Relaxed structures from a DFT study of Mg on Ba's site in BaTiO3 (P4mm)

They can include metastable forms and reference structures, such as a clean host or a free molecule. Learned potentials proposed many of the starting structures, and made any amorphous part.

A periodic cell (Ba11MgO36Ti12), relaxed in r2SCAN:
60
Lattice="-3.972 -7.944 -4.1134 3.972 -7.944 4.1134 -7.944 3.972 4.1134" pbc="T T T"
Ti -5.908 -6.01 -2.176
O -1.967 -11.938 -1.993
O -3.964 -9.953 -1.962
O -5.975 -7.935 -1.962
O -1.955 -7.945 -1.965
O -7.961 -5.943 -1.998
O -3.963 -5.931 -1.971
O -1.962 -3.952 -2
Ba -3.976 -7.944 -0.024
Ba -7.968 -3.979 -0.026
Ba -3.976 -3.971 -0.016
O -1.992 -13.895 0.127
O -1.988 -9.928 0.138
O -9.928 -5.964 0.121
O -5.961 -5.965 0.129
O -1.979 -5.962 0.121
O -5.96 -1.977 0.111
O -1.975 -1.98 0.11
O -5.971 -9.937 0.154
Ti -9.991 -5.909 1.932
Ti -9.974 -2.038 1.934
Ti -1.96 -1.954 1.921
Ti -1.992 -9.954 1.973
Ti -5.947 -9.906 1.986
Ti -6.005 -5.952 1.96
Ti -2.012 -5.971 1.956
Ti -5.984 -1.988 1.951
O -1.975 -11.904 2.123
O -3.986 -9.949 2.123
O 0.02 -9.909 2.115
O -5.979 -7.962 2.129
O -1.988 -7.943 2.128
O -7.935 -5.959 2.115
O -3.968 -5.965 2.108
O 0.021 -5.982 2.117
O -5.952 -3.972 2.106
O -1.973 -3.972 2.104
O -7.928 -1.987 2.11
O -3.965 -1.973 2.095
O -5.976 0.015 2.119
O -6.054 -11.921 2.211
O -7.942 -10.033 2.208
O 2.085 -7.943 2.201
Ba -3.965 -3.959 3.983
Ba -7.958 -7.964 4.09
Ba -3.974 -7.933 4.101
Ba 0.027 -7.945 4.09
Ba -7.945 -3.972 4.099
Ba -0.007 -3.974 4.097
Ba -7.955 0.023 4.087
Ba -3.981 -0.005 4.096
O -5.95 -9.923 4.238
O -5.945 -5.94 4.239
O -1.992 -5.942 4.246
O -5.942 -1.997 4.244
Ti -5.98 -5.993 6.084
Ti -1.95 -5.98 6.087
Ti -5.994 -1.954 6.088
O -3.968 -5.865 6.303
Mg -3.977 -3.983 7.154

A periodic cell (Ba11MgO36Ti12, charge +2), relaxed in r2SCAN:
60
Lattice="-3.972 -7.944 -4.1134 3.972 -7.944 4.1134 -7.944 3.972 4.1134" pbc="T T T"
O -4.045 -6.1 -2.163
O -3.986 -9.94 -1.994
O -1.954 -7.961 -1.996
O -1.996 -3.929 -2.013
O -2.002 -11.997 -1.943
Ti -6.085 -5.956 -1.835
Ba -4.003 -7.969 -0.012
Ba -0.043 -7.951 -0.02
O -5.966 -5.956 0.047
O -2.052 -5.953 0.05
Ba -8.006 -3.958 -0.014
Ba -3.989 -3.934 -0.021
Ba -0.044 -3.916 -0.029
O -2.005 -9.934 0.118
O -9.925 -5.984 0.132
O -5.967 -1.985 0.08
O -2.001 -1.937 0.098
O -5.969 -9.976 0.162
O -0.834 -14.365 0.708
Ti -10.028 -5.877 1.937
Ti -2.056 -5.901 1.911
Ti -9.827 -2.015 1.919
Ti -5.916 -1.978 1.924
Ti -1.958 -1.882 1.92
O -3.957 -13.891 2.032
O -1.973 -12.02 2.049
Ti -5.996 -9.917 1.987
Ti -2.045 -9.874 1.957
Ti 1.927 -9.943 2
O -7.965 -9.982 2.137
O -3.972 -9.971 2.109
O 0.031 -9.894 2.098
O -2.002 -7.972 2.095
O -5.964 -7.934 2.109
O -7.914 -5.972 2.098
O -3.965 -5.96 2.078
O 0.025 -5.992 2.126
Ti -6.035 -5.941 2.067
O -5.986 -3.983 2.075
O -1.989 -4.008 2.074
O -7.976 -1.981 2.077
O -4.024 -2.006 2.073
O -6.008 0.028 2.105
O -6.096 -11.898 2.263
O 2.086 -7.853 2.277
O -2.119 -0.069 2.253
Ba -3.968 -3.962 4.014
Ba -7.961 -7.93 4.094
Ba -3.979 -7.923 4.072
Ba -0.019 -7.931 4.089
Ba -0.057 -3.949 4.089
O -5.995 -1.997 4.132
Ba -4.025 -0.022 4.144
O -5.962 -9.908 4.229
O -5.947 -5.903 4.21
O -2.032 -5.92 4.276
Ti -6.023 -1.958 5.923
Ti -2.083 -5.958 6.104
O -3.992 -5.814 6.33
Mg -4.024 -3.837 7.327

A periodic cell (Ba11MgO36Ti12, charge +4), relaxed in r2SCAN:
60
Lattice="-3.972 -7.944 -4.1134 3.972 -7.944 4.1134 -7.944 3.972 4.1134" pbc="T T T"
Ti -5.885 -5.968 -2.171
O -3.933 -9.936 -1.956
O -1.955 -7.946 -1.999
O -3.932 -5.96 -2.01
O -1.985 -3.963 -2.037
Ti -2.02 -9.847 -1.87
O -5.948 -7.933 -1.925
Ba -3.938 -11.919 -0.029
O -1.972 -9.92 0.01
Ba -3.972 -7.911 0.002
Ba -7.93 -3.978 -0.021
Ba -3.922 -3.947 -0.039
O -5.946 -2.008 0.027
O -1.845 -14.088 0.103
O -1.964 -5.958 0.116
O -5.937 -5.924 0.112
O -1.799 -1.769 0.078
O -5.969 -10.011 0.22
Ti -5.986 -5.878 1.944
Ti -2.027 -5.891 1.928
Ti -9.936 -2.025 1.889
Ti -5.942 -2.02 1.924
Ti -1.918 -1.894 1.896
O -1.954 -11.953 2.04
Ti -5.965 -9.733 2.032
O -9.866 -7.948 2.044
O -7.949 -5.925 2.047
O -1.94 -3.954 2.044
O -3.935 -1.971 2.028
O -4.025 -13.846 2.075
O -4.002 -10.021 2.108
Ti -1.975 -9.913 2.069
O -0.019 -9.933 2.078
O -1.982 -7.99 2.093
O -5.998 -7.925 2.077
O 0.084 -5.963 2.091
O -3.948 -5.947 2.088
O -5.941 -3.944 2.08
O -7.909 -1.979 2.066
O -5.951 -0.02 2.06
O -7.845 -10.212 2.249
O -6.483 -12.625 3.347
Mg 3.466 -7.769 3.594
Ba -3.968 -7.939 4.047
Ba -3.962 -3.938 4.035
Ba -7.96 -7.963 4.088
Ba 0.017 -7.942 4.054
Ba -7.938 -3.923 4.112
Ba -7.968 0.028 4.071
Ba -3.961 0.022 4.062
O -6.068 2.093 4.093
O -5.919 -9.926 4.185
O -5.993 -5.945 4.162
O -1.972 -5.87 4.223
O -5.897 -1.97 4.192
Ti -1.962 -6.133 6.021
Ti -5.943 -5.947 6
Ti -5.972 -1.928 6.021
O -4.013 -6.021 6.091
O -5.892 -4 6.213

A periodic cell (Ba11MgO36Ti12, charge +3, atomic moments summing to 0.9 μB), relaxed in r2SCAN:
60
Lattice="-3.972 -7.944 -4.1134 3.972 -7.944 4.1134 -7.944 3.972 4.1134" pbc="T T T"
Ti -5.837 -5.958 -2.17
O -3.925 -9.929 -1.954
O -1.939 -7.946 -1.991
O -3.927 -5.956 -2.007
Ti -2.041 -9.832 -1.874
O -5.964 -7.929 -1.917
Ba -3.932 -3.952 -0.058
O -1.975 -9.925 0.019
Ba -3.976 -7.898 -0.012
Ba -7.926 -3.983 -0.015
O -5.95 -2.012 0.028
O -1.836 -14.09 0.091
O -1.96 -5.955 0.116
O -5.938 -5.926 0.106
O -1.79 -1.749 0.081
O -5.969 -10.001 0.198
Ti -6.006 -5.881 1.941
Ti -2.044 -5.859 1.939
Ti -9.929 -2.015 1.901
Ti -5.956 -2.032 1.92
Ti -1.934 -1.866 1.908
O -1.963 -11.974 2.03
Ti -1.984 -9.9 2.05
Ti -5.967 -9.745 2.016
O -1.952 -3.961 2.038
O -3.932 -1.966 2.02
O -5.945 -0.015 2.046
O -4.044 -13.83 2.07
O -4.014 -10.044 2.109
O -0.01 -9.938 2.077
O -9.854 -7.959 2.063
O -2.007 -8.023 2.092
O -5.99 -7.935 2.08
O -3.946 -5.953 2.091
O 0.078 -5.968 2.088
O -7.932 -5.937 2.052
O -5.932 -3.95 2.08
O -7.885 -1.984 2.075
O -9.883 0.035 2.092
O -7.812 -10.241 2.266
O -6.554 3.211 3.352
Mg 3.429 -7.755 3.589
Ba 0.022 -7.942 4.038
Ba -3.964 -3.935 4.036
Ba -7.938 -7.959 4.096
Ba -3.979 -7.94 4.057
Ba 0.025 -3.977 4.072
Ba -7.937 -3.924 4.108
Ba -7.966 0.033 4.081
Ba -3.963 0.026 4.064
O -6.07 2.087 4.096
O -5.904 -9.927 4.202
O -5.968 -5.945 4.172
O -1.971 -5.883 4.198
O -5.894 -1.966 4.192
Ti -1.922 -6.145 5.998
Ti -5.999 -5.951 6.008
Ti -6.004 -1.933 6.026
O -3.97 -5.958 6.117
O -5.887 -4.002 6.217

A periodic cell (Ba25MgO78Ti26), relaxed in r2SCAN:
130
Lattice="11.9159 3.972 0 0 11.9159 -4.1134 3.972 0 12.3402" pbc="T T T"
Ti 5.925 9.934 -2.158
Ti 1.919 9.991 -2.193
Ti 9.918 9.972 -2.158
Ti 9.962 13.959 -2.199
O 1.985 7.929 -2.012
O 5.967 7.929 -2.001
O 3.984 9.925 -2.013
O 7.962 9.915 -2.008
O 11.924 9.918 -2.003
O 2.006 11.913 -1.972
O 5.971 11.909 -2.006
O 9.942 11.903 -2.014
O 7.953 13.902 -2.017
O 11.917 13.878 -1.975
Ba 3.969 3.968 -0.017
Ba 7.969 3.973 -0.028
Ba 7.952 7.941 -0.028
Ba 11.917 7.92 -0.03
Ba 3.963 7.95 -0.033
Ba 3.973 11.915 -0.039
Ba 7.956 11.925 -0.039
Ba 11.913 11.914 -0.021
O 1.98 1.975 0.113
O 5.962 1.984 0.104
O 1.987 5.958 0.109
O 5.959 5.958 0.106
O 9.942 5.951 0.111
O 1.981 9.929 0.118
O 5.967 9.927 0.103
O 9.934 9.931 0.111
O 9.935 13.906 0.132
Ti 1.941 1.938 1.918
Ti 5.954 1.984 1.947
Ti 1.994 5.929 1.949
Ti 5.984 5.949 1.946
Ti 9.984 5.908 1.914
Ti 1.979 9.908 1.946
Ti 5.969 9.916 1.94
Ti 9.939 9.902 1.951
Ti 9.931 13.888 1.959
O 3.981 1.979 2.097
O 1.985 3.978 2.1
O 5.959 3.974 2.104
O 9.916 3.973 2.138
O 3.973 5.962 2.105
O 7.944 5.956 2.099
O 11.92 5.978 2.139
O 5.965 7.948 2.106
O 1.987 7.952 2.112
O 9.937 7.951 2.103
O 3.98 9.931 2.093
O 7.945 9.93 2.108
O 11.919 9.937 2.11
O 5.966 11.92 2.094
O 9.928 11.923 2.115
O 11.92 13.907 2.12
Ba 3.975 11.91 3.986
Ba 3.966 3.958 4.067
Ba 7.948 3.969 4.082
Ba 11.912 3.971 4.085
Ba 3.977 7.938 4.075
Ba 7.959 7.929 4.075
Ba 11.918 7.941 4.085
Ba 7.95 11.91 4.081
Ba 11.919 11.908 4.082
O 1.982 1.987 4.238
O 5.965 1.989 4.223
O 5.96 5.959 4.235
O 5.951 9.941 4.24
O 9.932 9.929 4.241
O 13.907 9.929 4.239
O 9.931 13.9 4.243
O 13.92 13.914 4.245
O 9.934 5.957 4.251
Ti 5.964 1.979 6.059
Ti 5.958 5.936 6.072
Ti 9.929 5.947 6.079
Ti 13.894 5.945 6.065
Ti 5.987 9.905 6.08
Ti 9.953 9.925 6.081
Ti 13.916 9.904 6.077
Ti 9.927 13.898 6.082
Ti 13.888 13.877 6.084
O 3.979 1.994 6.213
O 7.941 1.996 6.229
O 5.959 3.979 6.224
O 9.932 3.981 6.239
O 13.901 3.977 6.216
O 3.975 5.958 6.226
O 7.938 5.969 6.23
O 11.92 5.968 6.235
O 5.939 7.964 6.225
O 9.927 7.957 6.235
O 13.904 7.953 6.231
O 11.921 9.941 6.226
O 7.929 9.954 6.224
O 9.941 11.92 6.231
O 13.926 11.935 6.227
O 11.935 13.92 6.223
O 3.978 10.031 6.306
O 5.856 11.909 6.311
Mg 3.979 11.91 7.14
Ba 3.971 3.972 8.204
Ba 7.943 3.972 8.202
Ba 11.917 3.969 8.203
Ba 7.94 7.946 8.206
Ba 11.914 7.947 8.209
Ba 3.973 7.971 8.195
Ba 7.92 11.915 8.2
Ba 11.915 11.914 8.211
O 5.956 5.953 8.344
O 5.951 9.935 8.343
O 9.932 9.927 8.339
O 13.908 9.926 8.338
O 13.91 13.907 8.336
O 5.947 1.968 8.356
O 13.92 5.939 8.355
O 9.931 5.954 8.352
Ti 5.973 2.015 10.197
Ti 5.932 6.005 10.185
Ti 9.901 5.956 10.193
Ti 13.877 5.985 10.198
O 7.933 1.958 10.337
O 5.94 3.938 10.339
O 9.923 3.961 10.345
O 7.947 5.943 10.337
O 11.938 5.926 10.337
O 13.93 7.912 10.338
O 3.977 1.871 10.422
O 14.013 3.966 10.428

A periodic cell (Ba25MgO78Ti26, charge +2), relaxed in r2SCAN:
130
Lattice="11.9159 3.972 0 0 11.9159 -4.1134 3.972 0 12.3402" pbc="T T T"
Ti 5.911 9.941 -2.16
Ti 1.921 10.013 -2.181
Ti 9.891 9.982 -2.137
Ti 9.976 13.992 -2.145
O 1.973 7.913 -2
O 5.969 7.911 -2.012
O 3.982 9.91 -2.001
O 7.95 9.902 -1.994
O 11.924 9.902 -1.991
O 2.013 11.899 -1.964
O 5.936 11.903 -2
O 9.924 11.865 -1.987
O 7.894 13.864 -1.985
O 11.9 13.884 -1.955
Ba 3.965 3.973 -0.036
Ba 7.951 3.965 -0.007
Ba 3.934 7.948 -0.034
Ba 11.918 7.937 -0.014
Ba 7.913 7.96 -0.015
Ba 3.97 11.9 -0.017
Ba 7.928 11.911 -0.016
Ba 11.901 11.908 -0.007
O 1.989 1.983 0.116
O 5.962 1.996 0.118
O 1.98 5.949 0.141
O 5.938 5.958 0.107
O 1.967 9.92 0.139
O 5.959 9.904 0.13
O 9.915 9.915 0.147
O 9.915 13.862 0.173
O 11.073 5.482 0.717
Ti 2.092 1.959 1.927
Ti 6.024 1.982 1.961
O 11.832 5.815 1.956
Ti 1.926 5.937 1.975
Ti 5.867 5.947 1.954
O 7.977 5.938 2.024
Ti 1.965 9.909 1.96
Ti 5.933 9.909 1.965
Ti 9.894 9.947 1.978
Ti 9.907 13.891 1.991
O 3.937 1.981 2.104
O 1.945 3.953 2.127
O 5.948 3.977 2.121
O 3.976 5.948 2.119
O 9.931 7.847 2.074
O 1.975 7.941 2.137
O 5.956 7.93 2.131
O 3.965 9.919 2.114
O 7.939 9.9 2.138
O 11.906 9.914 2.134
O 5.948 11.905 2.116
O 9.912 11.884 2.146
O 11.905 13.896 2.142
O 9.802 3.899 2.293
Ti 9.801 5.945 2.305
Ba 3.97 11.905 4.03
Ba 11.898 3.938 4.128
Ba 3.955 3.961 4.095
Ba 3.95 7.952 4.107
Ba 11.899 7.968 4.129
Ba 7.917 11.913 4.108
Ba 11.916 11.921 4.118
O 1.9 1.982 4.189
O 5.936 1.978 4.245
Ba 7.881 3.938 4.171
O 5.957 5.964 4.249
O 9.919 5.965 4.178
Ba 7.887 7.975 4.154
O 9.915 9.908 4.245
O 9.924 13.898 4.245
O 13.898 9.937 4.251
O 5.91 9.956 4.286
O 13.922 13.958 4.302
Ti 13.873 5.933 6.043
Ti 5.934 1.969 6.086
Ti 5.913 5.952 6.095
Ti 5.922 9.945 6.132
Ti 9.909 9.945 6.089
Ti 13.885 9.895 6.09
Ti 9.916 13.911 6.086
Ti 13.887 13.889 6.14
O 3.936 1.984 6.198
O 7.925 1.98 6.245
O 5.934 3.975 6.243
O 9.917 3.985 6.235
O 13.878 3.978 6.212
O 3.967 5.965 6.236
O 7.95 5.97 6.232
Ti 9.906 5.96 6.23
O 11.884 5.965 6.213
O 9.915 7.938 6.235
O 5.912 7.976 6.247
O 13.888 7.957 6.211
O 11.918 9.938 6.229
O 7.919 9.963 6.236
O 9.938 11.914 6.231
O 11.927 13.944 6.248
O 13.925 11.969 6.252
O 3.949 10.092 6.379
O 5.831 11.937 6.352
Ba 11.897 3.946 8.217
Ba 3.968 3.982 8.208
Ba 7.912 3.964 8.223
Ba 3.949 7.986 8.226
Ba 7.909 7.96 8.222
Ba 11.894 7.97 8.212
Ba 7.922 11.917 8.194
Ba 11.915 11.917 8.216
O 13.876 5.945 8.26
O 5.946 5.958 8.344
O 9.938 5.952 8.298
O 9.922 9.925 8.339
O 5.935 1.964 8.353
O 5.95 9.935 8.357
O 13.897 9.906 8.359
O 13.873 13.928 8.386
Ti 13.871 5.983 10.052
Ti 5.952 2.023 10.203
Ti 5.894 6.006 10.186
Ti 9.88 5.964 10.209
O 7.938 1.962 10.337
O 5.952 3.942 10.346
O 9.926 3.97 10.338
O 7.976 5.945 10.324
O 3.955 1.927 10.365
O 11.965 5.926 10.382
O 13.914 7.851 10.411
O 14.006 4.072 10.542
Mg 3.954 0.139 11.444

A periodic cell (Ba11MgO36Ti12), relaxed in r2SCAN:
60
Lattice="-3.972 -7.944 -4.1134 3.972 -7.944 4.1134 -7.944 3.972 4.1134" pbc="T T T"
Ti -5.947 -6.051 -2.193
O -7.873 -5.978 -2.058
O -3.917 -9.955 -1.984
O -1.945 -7.941 -2.004
O -3.921 -5.925 -1.984
O -5.917 -7.932 -1.912
Ba -3.972 -7.965 -0.025
Ba -7.958 -3.999 -0.049
Ba -3.975 -3.974 -0.037
O -5.966 -9.952 0.144
O -1.968 -9.927 0.104
O -9.909 -5.961 0.097
O -5.94 -5.95 0.104
O -1.967 -5.955 0.089
O -5.952 -1.987 0.081
O -1.841 -1.762 0.066
Ti -2.027 -9.979 1.941
Ti -6.013 -6 1.948
Ti -2.03 -5.977 1.92
Ti -9.999 -5.898 1.914
Ti -10.002 -2.05 1.917
Ti -6.017 -2.004 1.94
Ti -1.983 -1.941 1.901
O -1.962 -11.916 2.049
Ti -5.997 -9.999 1.987
O 1.96 -7.931 2.049
O -1.965 -3.908 2.03
O -3.909 -1.932 2.036
O -5.868 -11.905 2.123
O -3.935 -9.919 2.1
O 0.036 -9.939 2.093
O -9.87 -7.982 2.104
O -5.982 -7.949 2.095
O -1.955 -7.906 2.096
O -3.938 -5.955 2.079
O -7.904 -5.947 2.09
O 0.031 -5.925 2.094
O -5.932 -3.933 2.088
O -7.903 -1.985 2.078
O -9.873 0.054 2.099
O -5.988 0.064 2.081
Ba -3.981 -3.96 4.002
Ba -7.97 0.044 4.045
Ba -7.97 -8.003 4.058
Ba -3.981 -7.953 4.065
Ba -0.037 -7.937 4.066
Ba -7.958 -3.974 4.073
Ba -0.004 -3.988 4.071
Ba -3.983 -0.003 4.06
O -5.943 -9.928 4.213
O 2.125 -6.172 4.19
O -5.94 -5.966 4.191
O -2.009 -5.914 4.227
O -5.936 -1.958 4.186
Ti -6.026 -5.991 6.032
Ti -6.028 -1.948 6.028
Ti -2.027 -5.935 6.08
O -3.943 -5.717 6.307
O -3.951 -2.211 6.308
Mg -4.447 -3.966 7.429

A periodic cell (Ba11MgO36Ti12, charge +2), relaxed in r2SCAN:
60
Lattice="-3.972 -7.944 -4.1134 3.972 -7.944 4.1134 -7.944 3.972 4.1134" pbc="T T T"
Ti -5.902 -5.967 -2.213
O -3.951 -9.938 -1.957
O -5.955 -7.906 -2.011
O -1.992 -7.917 -1.969
O -7.962 -5.939 -1.988
O -3.964 -5.906 -2.009
Ba -4.004 -11.863 -0.004
Ba -0.018 -11.911 -0.011
Ba -7.94 -7.899 -0.048
Ba -3.994 -7.912 -0.046
Ba -7.885 -3.985 -0.029
Ba -3.976 -3.962 -0.019
O -2.079 -13.78 0.116
O -1.956 -9.898 0.106
O -2.006 -5.941 0.093
O -10.07 -5.774 0.118
O -5.935 -1.95 0.117
O -1.946 -1.962 0.086
O -6.04 -9.898 0.222
O -5.953 -5.965 0.154
Ti -1.873 -9.888 1.945
Ti -2.07 -5.924 1.929
Ti -9.989 -2.057 1.896
Ti -5.964 -1.99 1.943
Ti -1.988 -1.926 1.894
Ti -5.741 -9.913 2.031
Ti -10.007 -5.866 1.975
Ti -6.02 -5.948 1.98
Ti 1.794 -5.799 1.987
O -7.961 -1.981 2.041
O -1.95 -11.851 2.125
O -3.944 -9.892 2.111
O 0.071 -9.844 2.089
O -9.845 -7.924 2.087
O -1.966 -7.931 2.103
O -3.973 -5.98 2.107
O -7.941 -5.912 2.093
O -0.023 -5.92 2.097
O -5.944 -3.943 2.107
O -1.99 -3.948 2.091
O -3.954 -1.941 2.084
O -5.977 0.05 2.12
O -5.986 -11.874 2.159
O -6.056 -8 2.18
O 2.053 -7.851 2.185
Ba -3.951 -3.954 4.04
Ba -7.979 0.013 4.05
O -6.122 -10.07 4.144
Ba -3.94 -7.93 4.093
Ba 0.038 -7.932 4.101
Ba -7.94 -3.919 4.064
O -5.929 -5.93 4.243
O -1.982 -5.945 4.218
O -5.922 -1.944 4.276
Ti -1.907 -5.993 6.035
Ti -5.892 -6.056 6.079
O -5.934 -7.925 6.156
O -3.974 -5.827 6.312
O -4.631 -3.105 6.555
Mg -3.435 -4.299 7.673

A periodic cell (Ba11MgO36Ti12, charge +2), relaxed in r2SCAN:
60
Lattice="-3.972 -7.944 -4.1134 3.972 -7.944 4.1134 -7.944 3.972 4.1134" pbc="T T T"
Ti -5.87 -5.986 -2.179
O -3.925 -9.927 -1.953
O -1.941 -7.946 -1.984
O -3.95 -5.966 -1.996
O -2.007 -3.979 -2.002
Ti -2.036 -9.81 -1.896
O -5.969 -7.922 -1.911
O -1.975 -9.916 0.014
Ba -3.973 -7.904 -0.003
Ba 0.007 -7.904 0.009
Ba -7.942 -3.975 -0.012
Ba -3.936 -3.953 -0.04
O -5.955 -2.006 0.034
O -1.844 -14.09 0.091
O -1.964 -5.959 0.118
O -5.941 -5.92 0.116
O -1.782 -1.759 0.081
O -5.978 -9.997 0.181
Ti -2.038 -5.893 1.939
Ti -9.958 -1.98 1.906
Ti -5.974 -2.011 1.936
Ti -1.944 -1.894 1.913
O -1.969 -11.945 2.032
Ti -5.954 -9.742 2.01
Ti -6.015 -5.878 1.954
O -1.943 -3.948 2.04
O -3.919 -1.964 2.02
O -4.034 -13.843 2.064
O -4.058 -10.057 2.105
Ti -1.935 -9.926 2.055
O -0.053 -9.943 2.083
O -9.851 -7.971 2.06
O -2.009 -7.984 2.101
O -5.99 -7.93 2.068
O 0.08 -5.966 2.094
O -7.924 -5.935 2.06
O -3.941 -5.942 2.094
O -5.933 -3.944 2.09
O -7.878 -1.974 2.083
O -5.939 -0.01 2.057
O -7.812 -10.247 2.252
O -6.418 -12.575 3.33
Ba -3.965 -7.939 4.048
Ba 0.023 -7.941 4.043
Ba -3.971 -3.935 4.022
Ba -7.958 -7.964 4.087
Ba 0.04 -3.973 4.074
Ba -7.971 0.03 4.082
Ba -3.971 0.034 4.061
O -6.054 2.077 4.088
O -5.914 -9.88 4.218
O -5.998 -5.965 4.155
O -1.976 -5.848 4.227
O -5.893 -1.969 4.196
Ti -1.971 -6.105 6.047
Ti -5.888 -5.973 5.995
Ti -5.993 -1.94 6.041
O -4.023 -6.038 6.062
O -5.895 -4.01 6.2
Mg -4.426 -3.867 7.629

A periodic cell (Ba11MgO36Ti12, charge +2), relaxed in HSE06:
60
Lattice="-3.972 -7.944 -4.1134 3.972 -7.944 4.1134 -7.944 3.972 4.1134" pbc="T T T"
O -4.047 -6.09 -2.145
O -3.982 -9.953 -1.978
O -1.94 -7.969 -1.989
O -1.989 -3.92 -2.009
O -1.996 -12.009 -1.937
Ti -6.088 -5.929 -1.831
Ba -4.013 -7.961 -0.016
Ba -0.039 -7.953 -0.039
O -5.965 -5.956 0.049
Ba -8.012 -3.95 -0.029
Ba -3.983 -3.916 -0.024
Ba -0.058 -3.91 -0.048
O -2.002 -9.934 0.141
O -2.054 -5.955 0.073
O -5.966 -1.987 0.111
O -2.014 -1.937 0.13
O -5.965 -9.988 0.189
O -9.909 -5.999 0.161
O -0.833 -14.32 0.766
Ti -2.061 -9.858 1.936
Ti -10.051 -5.872 1.921
Ti -2.071 -5.884 1.887
Ti -9.805 -2.019 1.911
Ti -5.91 -1.975 1.915
Ti -1.963 -1.862 1.906
O -3.934 -13.904 2.031
Ti -6.006 -9.918 1.972
Ti -6.055 -5.939 2.015
O -1.969 -12.03 2.066
O -7.951 -9.973 2.133
O -3.961 -9.967 2.112
O 0.041 -9.892 2.104
O -1.998 -7.989 2.095
O -5.957 -7.935 2.107
O -7.884 -5.976 2.101
O -3.946 -5.964 2.081
O 0.032 -5.998 2.128
O -5.978 -3.997 2.073
O -1.991 -4.019 2.079
O -7.987 -1.987 2.082
O -4.044 -2.01 2.081
O -6.015 0.028 2.106
O -6.078 -11.899 2.266
O 2.078 -7.847 2.267
O -2.12 -0.087 2.274
Ba -3.98 -7.921 4.049
Ba -3.98 -3.969 3.989
Ba -7.963 -7.939 4.083
Ba -0.027 -7.935 4.065
Ba -0.058 -3.952 4.075
Ba -4.033 -0.03 4.134
O -5.946 -5.909 4.231
O -6.005 -1.996 4.153
O -5.936 -9.893 4.261
O -2.039 -5.919 4.301
Ti -6.041 -1.956 5.921
Ti -6.033 -5.986 6.072
Ti -2.097 -5.963 6.083
O -3.983 -5.819 6.331
Mg -4.03 -3.836 7.281

A periodic cell (Ba11MgO36Ti12), relaxed in HSE06:
60
Lattice="-3.972 -7.944 -4.1134 3.972 -7.944 4.1134 -7.944 3.972 4.1134" pbc="T T T"
Ti -5.905 -6.013 -2.194
O -1.967 -11.943 -1.99
O -3.959 -9.955 -1.954
O -5.977 -7.931 -1.953
O -1.956 -7.944 -1.959
O -7.967 -5.943 -1.992
O -3.961 -5.929 -1.96
O -1.964 -3.943 -1.997
Ba -3.979 -7.945 -0.038
Ba -7.971 -3.983 -0.046
Ba -3.977 -3.971 -0.027
O -5.962 -1.977 0.14
O -1.975 -1.978 0.138
O -1.987 -13.898 0.155
O -5.967 -9.938 0.186
O -1.988 -9.928 0.167
O -9.934 -5.963 0.15
O -5.964 -5.967 0.16
O -1.982 -5.966 0.151
Ti -6.011 -5.952 1.945
Ti -2.017 -5.973 1.939
Ti -10.003 -5.903 1.915
Ti -9.983 -2.045 1.916
Ti -5.99 -1.989 1.932
Ti -1.962 -1.949 1.902
Ti -1.996 -9.954 1.953
Ti -5.946 -9.904 1.972
O -1.97 -11.894 2.128
O -3.985 -9.948 2.132
O 0.026 -9.907 2.123
O -5.976 -7.966 2.138
O -1.986 -7.939 2.133
O -7.923 -5.955 2.118
O -3.956 -5.966 2.116
O 0.033 -5.983 2.123
O -5.951 -3.971 2.11
O -1.967 -3.973 2.11
O -7.92 -1.991 2.112
O -3.961 -1.972 2.101
O -5.978 0.019 2.124
O -6.05 -11.919 2.21
O -7.933 -10.028 2.207
O 2.088 -7.942 2.2
Ba -3.964 -3.958 3.955
Ba -7.962 -7.967 4.072
Ba -3.975 -7.936 4.083
Ba 0.029 -7.945 4.073
Ba -7.947 -3.972 4.082
Ba -0.002 -3.976 4.082
Ba -7.964 0.018 4.067
Ba -3.986 -0.006 4.079
O -5.952 -9.927 4.266
O -5.944 -5.943 4.267
O -1.99 -5.941 4.277
O -5.941 -1.998 4.27
Ti -5.986 -5.996 6.065
Ti -1.95 -5.983 6.071
Ti -5.998 -1.952 6.068
O -3.968 -5.865 6.305
Mg -3.978 -3.981 7.089

A periodic cell (Ba11MgO36Ti12, charge +1, net moment 1 μB), relaxed in HSE06:
60
Lattice="-3.972 -7.944 -4.1134 3.972 -7.944 4.1134 -7.944 3.972 4.1134" pbc="T T T"
Ti -5.954 -5.836 -2.204
O -1.972 -11.921 -2.002
O -3.977 -9.919 -1.968
O -5.954 -7.954 -1.996
O -1.963 -7.938 -1.96
O -7.918 -5.988 -1.977
O -4.005 -5.976 -1.97
O -1.983 -3.967 -2.007
Ba -3.998 -7.946 -0.013
Ba -7.99 -3.975 -0.028
Ba -3.992 -3.981 -0.034
O -2.01 -13.838 0.146
O -5.945 -1.972 0.146
O -1.977 -2.039 0.11
O -5.961 -9.94 0.195
O -1.998 -9.92 0.174
O -9.933 -5.952 0.153
O -5.963 -5.964 0.165
O -1.988 -5.973 0.151
Ti -6.023 -5.952 1.948
Ti -2.031 -5.998 1.934
Ti -10.019 -5.896 1.91
Ti -10.02 -2.055 1.911
Ti -1.976 -2.09 1.877
Ti -6.033 -1.991 1.933
Ti -5.956 -9.914 1.975
Ti -2.009 -9.891 1.954
O -1.98 -11.912 2.133
O -3.968 -9.944 2.142
O 0.018 -9.911 2.119
O -5.97 -7.955 2.134
O -1.982 -7.948 2.13
O -3.933 -5.968 2.12
O 0.035 -5.985 2.117
O -7.913 -5.939 2.123
O -1.963 -3.977 2.112
O -5.914 -3.947 2.114
O -7.91 -1.992 2.103
O -3.875 -1.913 2.113
O -5.966 0.016 2.134
O -6.03 -11.929 2.208
O -7.922 -10.033 2.215
O 2.102 -7.945 2.227
Ba -3.98 -3.965 3.986
Ba -7.954 -7.946 4.053
Ba -3.996 -7.935 4.095
Ba 0.043 -7.947 4.071
Ba -7.938 -3.972 4.084
Ba -0.021 -3.958 4.078
Ba -7.953 0 4.051
Ba -4.008 -0.009 4.137
O -5.967 -9.942 4.27
O -1.974 -5.954 4.279
O -5.944 -5.937 4.275
O -5.935 -2.001 4.276
Ti -6.001 -6.007 6.078
Ti -1.971 -5.999 6.068
Ti -6.012 -1.954 6.082
O -3.949 -5.871 6.299
Mg -3.958 -3.988 7.108
